Tetragonal Cd5Se4Te from first principles

This crystal was derived from Ca5Se4Te (I4/m) by replacing Ca by Cd.

How was it computed?
r2SCAN: meta-GGA DFT (our DFT code), gave the structure
PBEsol: plane-wave DFT (our DFT code), relaxed for itself
SevenNet-l3i5: machine-learned potential, relaxed for itself
MN15-L: meta-GGA DFT (VASP), at the r2SCAN geometry

Computing times, on virtual CPUs of a shared AMD EPYC server
Method | k-points | One run
r2SCAN (our DFT code) | 6×6×6 | 86 s on 1 CPU
PBEsol (our DFT code) | 6×6×6 | 48 s on 1 CPU
r2SCAN+D3(BJ) (VASP) | 6×6×6 | not given
MN15-L (VASP) | 6×6×6 | not given
SevenNet-l3i5 | n/a | under 1 s on 1 CPU
One run is the wall time to compute the 10-atom cell from scratch, at fixed geometry with those k-points, plus any analysis of its bands, orbitals and charges, which differs between methods.

A machine-learned potential finds that this structure, once disturbed, distorts and gains at least 34 meV per atom. MN15-L is a nonseparable meta-GGA of the Minnesota family, fitted mostly to molecules. The density of states is a broadened average over interpolated bands, and can be 20% or more from the value at the Fermi level itself.

Where are the atoms?
The crystal is tetragonal (I4/m). Its primitive cell in POSCAR format:
Cd5Se4Te
1.0
4.5584 4.5584 -2.891
-4.5584 -4.5584 -2.891
-4.5584 4.5584 2.891
Cd Se Te
5 4 1
Direct
0 0 0
0.1875 0.3953 0.5828
0.8125 0.6047 0.4172
0.6047 0.1875 0.7922
0.3953 0.8125 0.2078
0.1014 0.6979 0.7993
0.8986 0.3021 0.2007
0.3021 0.1014 0.4035
0.6979 0.8986 0.5965
0.5 0.5 0

What is known of its stability?
At 0 K, r2SCAN finds no imaginary vibration at the zone centre.

What does the calculation predict?
Formation energy (eV/atom): r2SCAN gives −0.594, PBEsol gives −0.421, SevenNet-l3i5 gives −0.440
Volume per atom (Å³): r2SCAN gives 24.03, PBEsol gives 23.24, SevenNet-l3i5 gives 24.78
Bulk modulus (GPa): SevenNet-l3i5 gives 60
Density of states within 0.4 eV of E_F (states/eV per atom): r2SCAN gives 0.29, PBEsol gives 0.34, MN15-L gives 0.23

It has no band gap in r2SCAN.